Relaxed structures: Hf6PdAs2

In Hf6PdAs2, one Hf atom in 18 (4-fold site) was replaced by Y, Zr or Ta. All runs used one cell of 27 atoms, in which the atoms and the lattice relaxed.

Hf6PdAs2 (P31m), relaxed in SOGGA (VASP):
{"group": "P31m", "cell": {"a": 7.428, "c": 3.53}, "sites": [["As", "2b", "1/3", "2/3", 0.4999], ["Hf", "3c", 0, 0.2597, 0.5], ["Hf", "3c", 0, 0.59, 0.0001], ["Pd", "1a", 0, 0, 0.9996]]}

Hf6PdAs2 (P31m), relaxed in HSE06 (our DFT code):
{"group": "P31m", "cell": {"a": 7.513, "c": 3.58}, "sites": [["As", "2b", "1/3", "2/3", 0.5], ["Hf", "3c", 0, 0.2582, 0.5], ["Hf", "3c", 0, 0.5901, 0.9999], ["Pd", "1a", 0, 0, 0.0002]]}

Y substituting for Hf (4-fold site) in Hf6PdAs2 (P31m), 1 in 18, relaxed in r2SCAN (our DFT code):
27
Lattice="-3.7696 6.5291 3.5874 -3.7756 -6.532 3.5863 7.5447 0.0038 3.5863" pbc="T T T"
Hf -0.977 -1.696 1.805
Hf 1.957 -0.002 1.805
Y -0.986 1.708 1.797
Hf -2.196 -3.854 3.541
Hf 4.436 -0.025 3.541
Hf 1.547 -2.679 3.593
Hf -3.112 -0.022 3.625
Pd 0.01 -0.018 3.624
Hf 1.575 2.685 3.625
Hf -2.243 3.885 3.659
Hf 2.803 -4.855 5.358
As 0.005 -4.359 5.378
As 3.773 -2.184 5.378
As -3.765 -2.128 5.386
Hf -0.985 -1.709 5.377
Hf -5.596 0.009 5.371
Hf 1.972 -0.001 5.377
Hf -0.973 1.686 5.397
As -3.768 2.171 5.38
As 3.725 2.196 5.386
As 0.004 4.349 5.38
Hf 2.79 4.851 5.371
Hf 1.529 -2.647 7.095
Hf -3.095 0.005 7.178
Pd 0.009 -0.016 7.156
Hf 1.543 2.683 7.178
Pd 0.012 -0.022 10.741

Y substituting for Hf (4-fold site) in Hf6PdAs2 (P31m), 1 in 18, relaxed in PBEsol (our DFT code):
27
Lattice="-3.7444 6.4855 3.5486 -3.75 -6.4886 3.5483 7.4943 0.0033 3.5483" pbc="T T T"
Hf -0.975 -1.694 1.784
Hf 1.954 -0.003 1.784
Y -0.982 1.701 1.779
Hf -2.184 -3.829 3.511
Hf 4.408 -0.023 3.511
Hf 1.536 -2.661 3.554
Hf -3.088 -0.02 3.582
Pd 0.012 -0.02 3.583
Hf 1.561 2.664 3.582
Hf -2.229 3.86 3.604
Hf 2.779 -4.814 5.306
As 0.005 -4.331 5.323
As 3.748 -2.17 5.323
As -3.739 -2.116 5.328
Hf -0.982 -1.706 5.322
Hf -5.549 0.01 5.312
Hf 1.968 -0.003 5.322
Hf -0.972 1.683 5.334
As -3.742 2.157 5.319
As 3.702 2.18 5.328
As 0.003 4.32 5.319
Hf 2.766 4.81 5.312
Hf 1.518 -2.63 7.035
Hf -3.071 0.008 7.099
Pd 0.007 -0.012 7.08
Hf 1.528 2.663 7.099
Pd 0.013 -0.022 10.628

Y substituting for Hf (4-fold site) in Hf6PdAs2 (P31m), 1 in 18, relaxed in SOGGA (VASP):
27
Lattice="-3.7345 6.4683 3.5321 -3.7399 -6.4713 3.5318 7.4742 0.0032 3.5318" pbc="T T T"
Hf -0.971 -1.687 1.775
Hf 1.946 -0.003 1.775
Y -0.979 1.696 1.769
Hf -2.177 -3.822 3.497
Hf 1.531 -2.652 3.537
Hf 4.398 -0.026 3.497
Hf -3.077 -0.019 3.563
Pd 0.012 -0.021 3.567
Hf 1.555 2.655 3.563
Hf -2.223 3.85 3.58
Hf 2.772 -4.802 5.281
As 0.005 -4.319 5.3
As 3.738 -2.164 5.3
As -3.729 -2.111 5.303
Hf -0.977 -1.699 5.298
Hf -5.535 0.011 5.288
Hf 1.959 -0.003 5.298
Hf -0.968 1.677 5.31
As -3.731 2.153 5.294
As 3.692 2.174 5.303
As 0.001 4.308 5.294
Hf 2.758 4.799 5.288
Hf 1.514 -2.622 7.01
Pd 0.006 -0.011 7.048
Hf -3.062 0.008 7.066
Hf 1.524 2.656 7.066
Pd 0.014 -0.024 10.576

Y substituting for Hf (4-fold site) in Hf6PdAs2 (P31m), 1 in 18, relaxed in HSE06 (our DFT code):
27
Lattice="-3.7772 6.5423 3.5869 -3.7828 -6.5445 3.5849 7.5591 0.0038 3.5849" pbc="T T T"
Hf -0.977 -1.693 1.805
Hf 1.955 -0.001 1.805
Y -0.988 1.711 1.798
Hf -2.204 -3.865 3.53
Hf 4.449 -0.023 3.53
Hf 1.547 -2.679 3.591
Hf -3.115 -0.021 3.632
Pd 0.007 -0.012 3.621
Hf 1.575 2.687 3.632
Hf -2.248 3.893 3.664
Hf 2.811 -4.868 5.351
As 0.005 -4.367 5.376
As 3.78 -2.188 5.376
As -3.773 -2.133 5.383
Hf -0.986 -1.71 5.373
Hf -5.613 0.008 5.372
Hf 1.974 -0.001 5.373
Hf -0.974 1.686 5.4
As -3.776 2.174 5.378
As 3.734 2.201 5.383
As 0.005 4.357 5.378
Hf 2.799 4.865 5.372
Hf 1.531 -2.652 7.085
Hf -3.097 0.003 7.178
Pd 0.012 -0.021 7.152
Hf 1.546 2.684 7.178
Pd 0.008 -0.014 10.742

Zr substituting for Hf (4-fold site) in Hf6PdAs2 (P31m), 1 in 18, relaxed in r2SCAN (our DFT code):
27
Lattice="-3.7493 6.494 3.5877 -3.7504 -6.4946 3.5876 7.4997 0.0006 3.5876" pbc="T T T"
Hf -0.966 -1.68 1.794
Hf 1.937 -0.004 1.794
Zr -0.974 1.688 1.792
Hf -2.211 -3.828 3.581
Hf 1.539 -2.665 3.585
Hf -3.078 0.002 3.59
Pd 0.002 -0.003 3.6
Hf 4.421 0 3.581
Hf 1.537 2.666 3.59
Hf -2.21 3.828 3.591
Hf 2.778 -4.812 5.369
As -0.003 -4.331 5.381
As -3.743 -2.154 5.381
As 3.752 -2.163 5.381
Hf -0.968 -1.683 5.383
Hf -5.559 0 5.381
Hf 1.941 -0.003 5.383
Hf -0.97 1.68 5.395
As -3.749 2.164 5.382
As 3.737 2.164 5.381
As 0.001 4.329 5.382
Hf 2.779 4.814 5.381
Hf 1.54 -2.667 7.172
Hf -3.079 0 7.177
Pd 0.003 -0.005 7.177
Hf 1.54 2.666 7.177
Pd 0.002 -0.004 10.753

Zr substituting for Hf (4-fold site) in Hf6PdAs2 (P31m), 1 in 18, relaxed in PBEsol (our DFT code):
27
Lattice="-3.7249 6.4518 3.5507 -3.7255 -6.452 3.5506 7.4504 0.0004 3.5506" pbc="T T T"
Hf -0.965 -1.678 1.775
Hf 1.935 -0.003 1.775
Zr -0.973 1.685 1.774
Hf -2.198 -3.804 3.546
Hf 1.528 -2.646 3.549
Hf 4.394 0.001 3.546
Hf -3.056 0.002 3.553
Pd 0.001 -0.002 3.56
Hf 1.526 2.647 3.553
Hf -2.196 3.804 3.553
Hf 2.755 -4.773 5.316
As -0.002 -4.302 5.326
As -3.719 -2.142 5.326
As 3.727 -2.149 5.326
Hf -0.966 -1.68 5.326
Hf -5.513 0.001 5.326
Hf 1.938 -0.003 5.326
Hf -0.968 1.677 5.337
As -3.725 2.15 5.327
As 3.714 2.15 5.326
As 0 4.301 5.327
Hf 2.756 4.774 5.326
Hf 1.529 -2.648 7.099
Hf -3.056 0 7.102
Pd 0.003 -0.005 7.103
Hf 1.528 2.647 7.102
Pd 0.002 -0.003 10.645

Zr substituting for Hf (4-fold site) in Hf6PdAs2 (P31m), 1 in 18, relaxed in SOGGA (VASP):
27
Lattice="-3.7164 6.437 3.5331 -3.7161 -6.4367 3.5329 7.4324 -0.0001 3.5329" pbc="T T T"
Hf -0.961 -1.671 1.766
Hf 1.927 -0.004 1.766
Zr -0.971 1.681 1.765
Hf -2.193 -3.797 3.528
Hf 1.524 -2.639 3.531
Hf -3.046 0.003 3.535
Pd 0.002 -0.004 3.546
Hf 4.384 0.001 3.528
Hf 1.521 2.639 3.535
Hf -2.192 3.797 3.536
Hf 2.75 -4.764 5.289
As -0.002 -4.293 5.299
As -3.71 -2.136 5.299
As 3.719 -2.144 5.299
Hf -0.963 -1.674 5.301
Hf -5.501 0.001 5.298
Hf 1.932 -0.003 5.301
Hf -0.965 1.672 5.311
As -3.716 2.146 5.3
As 3.705 2.145 5.299
As -0.001 4.291 5.3
Hf 2.75 4.764 5.298
Hf 1.525 -2.641 7.063
Hf -3.048 0 7.068
Pd 0.002 -0.004 7.068
Hf 1.524 2.64 7.068
Pd 0.003 -0.005 10.589

Zr substituting for Hf (4-fold site) in Hf6PdAs2 (P31m), 1 in 18, relaxed in HSE06 (our DFT code):
27
Lattice="-3.7578 6.5087 3.582 -3.7589 -6.5094 3.5821 7.5168 0.0006 3.5821" pbc="T T T"
Hf -0.966 -1.679 1.792
Hf 1.937 -0.003 1.792
Zr -0.975 1.689 1.79
Hf -2.22 -3.841 3.576
Hf 1.54 -2.668 3.579
Hf -3.08 0.003 3.584
Pd 0 0 3.593
Hf 4.436 0.002 3.576
Hf 1.538 2.669 3.584
Hf -2.216 3.839 3.585
Hf 2.786 -4.826 5.358
As -0.003 -4.341 5.373
As -3.753 -2.163 5.373
As 3.761 -2.168 5.373
Hf -0.969 -1.684 5.373
Hf -5.576 0 5.373
Hf 1.942 -0.003 5.373
Hf -0.971 1.682 5.389
As -3.759 2.168 5.374
As 3.75 2.169 5.373
As 0.001 4.339 5.374
Hf 2.788 4.828 5.373
Hf 1.543 -2.672 7.163
Hf -3.083 -0.002 7.167
Pd 0.004 -0.007 7.164
Hf 1.543 2.669 7.167
Pd 0.001 -0.001 10.738

Ta substituting for Hf (4-fold site) in Hf6PdAs2 (P31m), 1 in 18, relaxed in r2SCAN (our DFT code):
27
Lattice="-3.729 6.4588 3.5974 -3.7233 -6.4554 3.5972 7.4521 -0.0032 3.5972" pbc="T T T"
Hf -0.948 -1.651 1.793
Hf 1.904 -0.005 1.793
Ta -0.969 1.679 1.793
Hf -2.228 -3.807 3.615
Hf 1.529 -2.648 3.593
Hf -3.035 0.032 3.576
Pd -0.009 0.016 3.608
Hf 4.411 0.026 3.615
Hf 1.49 2.644 3.576
Hf -2.176 3.769 3.556
Hf 2.758 -4.778 5.366
As -0.015 -4.309 5.398
As -3.718 -2.163 5.393
As 3.74 -2.141 5.398
Hf -0.958 -1.669 5.402
Hf -5.521 -0.009 5.396
Hf 1.924 -0.004 5.402
Hf -0.967 1.675 5.43
As 3.732 2.138 5.393
As -3.732 2.161 5.398
As -0.006 4.312 5.398
Hf 2.768 4.777 5.396
Pd 3.723 -6.448 7.182
Hf 1.556 -2.694 7.237
Hf -3.069 -0.005 7.197
Pd 0.006 -0.01 7.202
Hf 1.539 2.655 7.197

Ta substituting for Hf (4-fold site) in Hf6PdAs2 (P31m), 1 in 18, relaxed in PBEsol (our DFT code):
27
Lattice="-3.7066 6.4201 3.5593 -3.7002 -6.4162 3.559 7.4067 -0.0036 3.559" pbc="T T T"
Hf -0.95 -1.653 1.775
Hf 1.906 -0.004 1.775
Ta -0.968 1.676 1.775
Hf -3.017 0.029 3.54
Hf 1.484 2.628 3.54
Hf -2.166 3.751 3.525
Hf -2.214 -3.785 3.575
Hf 1.519 -2.631 3.556
Pd -0.009 0.015 3.566
Hf 4.385 0.024 3.575
Hf 2.738 -4.742 5.314
As -0.013 -4.282 5.339
As -3.699 -2.151 5.335
As 3.714 -2.13 5.339
Hf -0.959 -1.666 5.342
Hf -5.479 -0.008 5.34
Hf 1.922 -0.002 5.342
As -3.709 2.147 5.343
As 3.712 2.128 5.335
As -0.004 4.286 5.343
Hf 2.746 4.741 5.34
Hf -0.966 1.673 5.366
Pd 3.7 -6.409 7.11
Hf -3.047 -0.007 7.12
Pd 0.005 -0.009 7.125
Hf 1.529 2.636 7.12
Hf 1.543 -2.672 7.153

Ta substituting for Hf (4-fold site) in Hf6PdAs2 (P31m), 1 in 18, relaxed in SOGGA (VASP):
27
Lattice="-3.6985 6.4059 3.5412 -3.6908 -6.4013 3.5409 7.3891 -0.0044 3.5409" pbc="T T T"
Hf -0.945 -1.645 1.766
Hf 1.897 -0.004 1.766
Ta -0.965 1.672 1.766
Hf 1.515 -2.624 3.539
Hf -3.008 0.029 3.523
Hf 1.479 2.62 3.523
Hf -2.163 3.746 3.509
Hf -2.207 -3.778 3.556
Pd -0.008 0.013 3.551
Hf 4.376 0.022 3.556
Hf 2.733 -4.733 5.287
As -0.012 -4.273 5.312
As -3.69 -2.146 5.308
As 3.706 -2.126 5.312
Hf -0.956 -1.661 5.316
Hf -5.468 -0.008 5.31
Hf 1.916 -0.003 5.316
Hf -0.963 1.668 5.339
As -3.701 2.143 5.316
As 3.703 2.123 5.308
As -0.005 4.276 5.316
Hf 2.74 4.731 5.31
Hf 1.538 -2.665 7.114
Hf -3.039 -0.006 7.084
Pd 0.004 -0.008 7.088
Hf 1.525 2.629 7.084
Pd -0.005 0.009 10.611

Ta substituting for Hf (4-fold site) in Hf6PdAs2 (P31m), 1 in 18, relaxed in HSE06 (our DFT code):
27
Lattice="-3.736 6.4709 3.5971 -3.7298 -6.4675 3.5974 7.4659 -0.0037 3.5974" pbc="T T T"
Hf -0.939 -1.637 1.789
Hf 1.887 -0.005 1.789
Ta -0.965 1.672 1.789
Hf -2.235 -3.817 3.612
Hf 1.527 -2.646 3.59
Hf -3.029 0.035 3.573
Pd -0.011 0.018 3.626
Hf 4.423 0.027 3.612
Hf 1.484 2.641 3.573
Hf -2.179 3.775 3.55
Hf 2.762 -4.783 5.351
As -0.022 -4.32 5.398
As -3.723 -2.176 5.393
As 3.752 -2.141 5.398
Hf -0.958 -1.67 5.413
Hf -5.529 -0.011 5.389
Hf 1.925 -0.005 5.413
As 3.746 2.136 5.393
As -3.738 2.171 5.397
As -0.011 4.322 5.397
Hf 2.774 4.783 5.389
Hf -0.969 1.678 5.451
Hf 1.56 -2.703 7.247
Hf -3.076 -0.007 7.202
Pd 0.006 -0.011 7.207
Hf 1.544 2.66 7.202
Pd -0.007 0.012 10.755
